HfAlCSi (R3m)

HfAlCSi was derived from ZrTiCSi (R3m; itself made from ZrTiC2 by substitution) by replacing Ti by Al, then replacing Zr by Hf.

Method
The geometry is from PBE (VASP, 520 eV cutoff) under symmetry constraints. Values from the machine-learned potential PET-OMat-S follow a separate relaxation.

Computing times, on virtual CPUs of a shared server
Method | k-points | One run
PBE (VASP) | 12×12×12 | 78 s on 1 CPU
PET-OMat-S | n/a | under 1 s on 1 CPU
One run is the wall time to compute the 4-atom cell from scratch, at fixed geometry with those k-points, plus any analysis of its bands, orbitals and charges, which differs between methods.

The density of states is a broadened average over interpolated bands, and can be 20% or more from the value at the Fermi level itself. The formation energy's elemental references include diamond-cubic C. The Fermi velocity is from interpolated bands, which at times puts it 10 to 20% too low.

Structure
data_HfAlCSi
_symmetry_space_group_name_H-M 'R3m'
_symmetry_Int_Tables_number 160
_cell_length_a 3.178
_cell_length_b 3.178
_cell_length_c 19.752
_cell_angle_alpha 90
_cell_angle_beta 90
_cell_angle_gamma 120
loop_
_atom_site_label
_atom_site_fract_x
_atom_site_fract_y
_atom_site_fract_z
C1 0 0 0.7562
Si1 0 0 0.2475
Al1 0 0 0.4738
Hf1 0 0 0.0225

Properties
Property | PBE | PET-OMat-S
Formation energy (eV/atom) | −0.279 | −0.272
Volume per atom (Å³) | 14.40 | 14.49
Bulk modulus (GPa) | n/a | 142
Density of states at E_F (states/eV per atom) | 0.40 | n/a
Mean Fermi velocity (10⁵ m/s) | 5.1 | n/a

It has no band gap in PBE, and the states at the Fermi level are mainly Hf d.

Stability
At 0 K, PET-OMat-S finds a vibration that is very soft or unstable.